Relaxed structures: GeSiN2O

The amount of Ga in GeSiN2O was varied, by putting it in place of one Si atom in cells of 30 and 20 atoms. In each cell the atoms and the lattice relaxed.

Ga substituting for Si in GeSiN2O (Cc), 16.7% Ga, spin-polarized, relaxed in r2SCAN (VASP):
30
Lattice="4.5939 2.8261 5.0109 -4.6373 2.8266 5.0502 -0.0211 -5.6719 5.0414" pbc="T T T"
N 1.975 0.636 3.186
N -2.043 0.726 3.155
O 0.056 -1.229 3.589
Ge -1.65 -0.907 3.902
Si 1.604 -0.867 3.918
Ge 2.974 1.949 3.934
Si -3.006 1.964 3.868
N -2.622 2.089 5.521
N 1.96 -0.689 5.601
N -1.988 -0.826 5.694
N 2.581 2.046 5.706
O -0.139 -4.267 5.951
O 0.04 1.203 6.137
Ge -1.667 0.838 6.405
Si 1.592 0.809 6.401
N -2.629 -2.22 8.091
N 1.971 0.615 8.08
N 2.573 -2.095 8.217
N -2.061 0.748 8.19
O 0.03 -1.237 8.494
O 0.025 4.44 8.6
Ge -1.646 -0.901 8.919
Si 1.558 -0.862 8.894
N 1.784 -0.683 10.599
N -1.926 -0.718 10.689
O 0.042 1.368 11.23
Ge 2.866 -1.942 11.418
Si 1.56 0.824 11.426
Ga -3.112 -1.975 11.462
Ge -1.636 0.887 11.49

Ga substituting for Si in GeSiN2O (Cc), 16.7% Ga, spin-polarized, relaxed in PBEsol (VASP):
30
Lattice="4.606 2.8329 5.0164 -4.6429 2.8291 5.0522 -0.0219 -5.6835 5.0463" pbc="T T T"
N 1.976 0.641 3.189
N -2.043 0.723 3.159
O 0.055 -1.249 3.586
Ge -1.647 -0.912 3.907
Si 1.607 -0.866 3.921
Ge 2.979 1.947 3.935
Si -3.012 1.965 3.875
N -2.631 2.092 5.533
N 1.969 -0.688 5.609
N -1.991 -0.824 5.699
N 2.592 2.055 5.711
O -0.132 -4.272 5.952
O 0.039 1.216 6.134
Ge -1.669 0.843 6.411
Si 1.596 0.814 6.407
N -2.623 -2.229 8.1
N 1.982 0.618 8.09
N 2.577 -2.104 8.223
N -2.062 0.742 8.196
O 0.029 -1.242 8.492
O 0.027 4.446 8.59
Ge -1.649 -0.903 8.932
Si 1.562 -0.865 8.903
N 1.799 -0.686 10.612
N -1.926 -0.727 10.703
O 0.042 1.376 11.237
Ge 2.886 -1.946 11.431
Si 1.566 0.826 11.439
Ga -3.112 -1.981 11.474
Ge -1.637 0.879 11.495

Ga substituting for Si in GeSiN2O (Cc), 25% Ga, spin-polarized, relaxed in r2SCAN (VASP):
20
Lattice="0.0025 -5.6541 0.011 -4.6383 2.8387 -5.0636 4.656 -2.8194 -5.0685" pbc="T T T"
O -0.096 -4.232 -9.207
N -2.586 -2.206 -7.056
N -2.024 0.742 -6.986
N 2.05 -5.016 -6.924
N 2.607 -2.083 -6.936
O 0.084 -1.212 -6.608
Ge -1.614 -0.877 -6.257
Si 1.617 -6.499 -6.187
Si -2.975 -3.69 -6.236
Ge 3.042 -3.712 -6.155
N -2.582 -3.559 -4.569
N 1.851 -6.343 -4.483
N -1.915 -0.709 -4.466
N 2.659 -3.619 -4.382
O 0.107 -4.308 -3.85
Si 1.638 -4.825 -3.668
Ga -3.106 -1.964 -3.655
Ge 2.95 -1.934 -3.703
Ge -1.582 0.898 -3.649
O 0.086 -1.191 -1.448

Ga substituting for Si in GeSiN2O (Cc), 25% Ga, spin-polarized, relaxed in PBEsol (VASP):
20
Lattice="-0.0007 -5.6731 0.0123 -4.6397 2.8467 -5.0618 4.6639 -2.8251 -5.0714" pbc="T T T"
O -0.088 -4.257 -9.213
N -2.576 -2.209 -7.052
N -2.025 0.743 -6.981
N 2.051 -5.024 -6.927
N 2.611 -2.09 -6.942
O 0.084 -1.212 -6.621
Si 1.619 -6.517 -6.191
Si -2.98 -3.697 -6.228
Ge 3.045 -3.721 -6.159
Ge -1.611 -0.878 -6.238
N -2.588 -3.569 -4.558
N 1.862 -6.362 -4.482
N -1.904 -0.723 -4.453
N 2.655 -3.624 -4.383
O 0.098 -4.313 -3.852
Si 1.634 -4.838 -3.668
Ga -3.097 -1.968 -3.657
Ge 2.962 -1.939 -3.7
Ge -1.589 0.891 -3.659
O 0.083 -1.195 -1.461
